Relaxed structures: Sb2AsS2

Films of Sb2AsS2 with (110) faces were cut to different thicknesses. Each has the bulk's composition, and bare surfaces. The in-plane lattice was held at the bulk's, and all atoms relaxed.

Sb2AsS2 (C2/m), relaxed in PBEsol (VASP):
{"group": "C2/m", "cell": {"a": 10.627, "b": 3.957, "c": 12.137, "beta": 114.44}, "sites": [["As", "4i", 0.1187, 0, 0.5082], ["S", "4i", 0.0263, 0.5, 0.7331], ["S", "4i", 0.1747, 0.5, 0.0798], ["Sb", "4i", 0.0842, 0, 0.8987], ["Sb", "4i", 0.2271, 0.5, 0.6727]]}

The (110) surface of Sb2AsS2 (C2/m), 3.7 Å film, relaxed in PBEsol (VASP):
10
Lattice="5.6695 0.003 0 -0.9647 11.1824 0 0 0 16.4771" pbc="T T F"
S 0.679 3.138 6.31
Sb 2.852 4.132 6.999
S 4.7 10.88 7.771
Sb 1.497 10.301 8.007
As -0.213 6.149 8.183
As 2.156 6.2 8.294
Sb 0.446 2.048 8.47
S 2.912 1.471 8.706
Sb 4.761 8.22 9.478
S 1.263 9.211 10.167

The (110) surface of Sb2AsS2 (C2/m), 7.3 Å film, relaxed in PBEsol (VASP):
20
Lattice="5.6695 0.003 0 -0.9647 11.1824 0 0 0 20.1426" pbc="T T F"
S 1.555 0.037 5.564
Sb 0.975 2.376 6.325
S 3.336 3.15 6.643
Sb 1.561 11.049 7.769
As 0.08 5.021 7.987
Sb 4.614 7.506 8.215
S 1.165 8.652 8.406
S 0.716 1.41 8.59
Sb 3.751 3.503 9.095
As 2.077 5.62 9.299
As 4.154 7.314 10.844
Sb 2.48 9.431 11.048
S 0.81 0.338 11.553
S 5.066 4.282 11.736
Sb 1.617 5.427 11.928
As 0.482 7.91 12.155
Sb 4.67 1.885 12.374
S 2.895 9.784 13.5
Sb -0.413 10.554 13.818
S -0.029 1.712 14.579

The (110) surface of Sb2AsS2 (C2/m), 11.0 Å film, relaxed in PBEsol (VASP):
30
Lattice="5.6695 0.003 0 -0.9647 11.1824 0 0 0 23.8082" pbc="T T F"
S 1.531 3.409 6.438
S 0.09 10.716 6.946
As 0.024 6.173 7.436
Sb 0.424 1.832 7.936
Sb 3.55 4.147 7.931
Sb 2.053 10.608 8.357
As 2.033 6.169 8.85
Sb 4.612 8.113 8.989
S 2.397 1.609 9.506
S 5.334 3.827 10.06
S 1.085 9.027 10.077
S 5.019 0.108 10.674
Sb 1.796 4.76 11.14
As 4.19 6.739 11.299
Sb 1.49 0.024 11.912
Sb 4.324 2.309 11.896
As 0.66 6.776 12.509
Sb 3.054 8.755 12.668
S 0.796 2.225 13.134
S 3.765 4.488 13.731
S -0.484 9.688 13.748
S 3.418 0.724 14.302
Sb 0.238 5.402 14.819
As 2.816 7.346 14.958
Sb 2.796 2.908 15.451
Sb 5.39 0.501 15.872
Sb 1.3 9.368 15.877
As 4.826 7.343 16.373
S 4.759 2.799 16.862
S 3.319 10.106 17.37

The (110) surface of Sb2AsS2 (C2/m), 14.7 Å film, relaxed in PBEsol (VASP):
40
Lattice="5.6695 0.003 0 -0.9647 11.1824 0 0 0 27.4737" pbc="T T F"
S 1.556 3.432 6.441
S 0.105 10.724 6.923
As 0.039 6.194 7.46
Sb 0.46 1.85 7.926
Sb 3.607 4.156 7.941
Sb 2.075 10.601 8.309
As 2.071 6.171 8.842
Sb 4.609 8.109 9.045
S 2.452 1.601 9.469
S 5.34 3.794 10.097
S 1.131 9.023 10.071
S 5.045 0.078 10.685
Sb 1.814 4.758 11.109
As 4.178 6.773 11.377
Sb 0.593 11.14 11.812
Sb 4.329 2.257 11.985
As 0.699 6.775 12.477
Sb 3.17 8.851 12.795
S 0.865 2.218 13.119
S -0.292 9.631 13.713
S 3.76 4.467 13.76
S 3.568 0.697 14.355
Sb 0.299 5.246 14.678
As 2.77 7.323 14.997
Sb 0.104 0.658 15.489
Sb 2.876 2.957 15.662
As 4.96 7.327 16.097
Sb 1.655 9.34 16.364
S 5.058 2.84 16.788
S 2.338 5.074 17.403
S 3.798 10.306 17.376
S 1.982 1.314 18.005
Sb 4.529 5.991 18.429
As 1.398 7.926 18.632
Sb 1.394 3.496 19.165
Sb 3.973 1.065 19.548
Sb -0.138 9.941 19.532
As 3.43 7.903 20.013
S 3.364 3.373 20.551
S 1.912 10.665 21.032
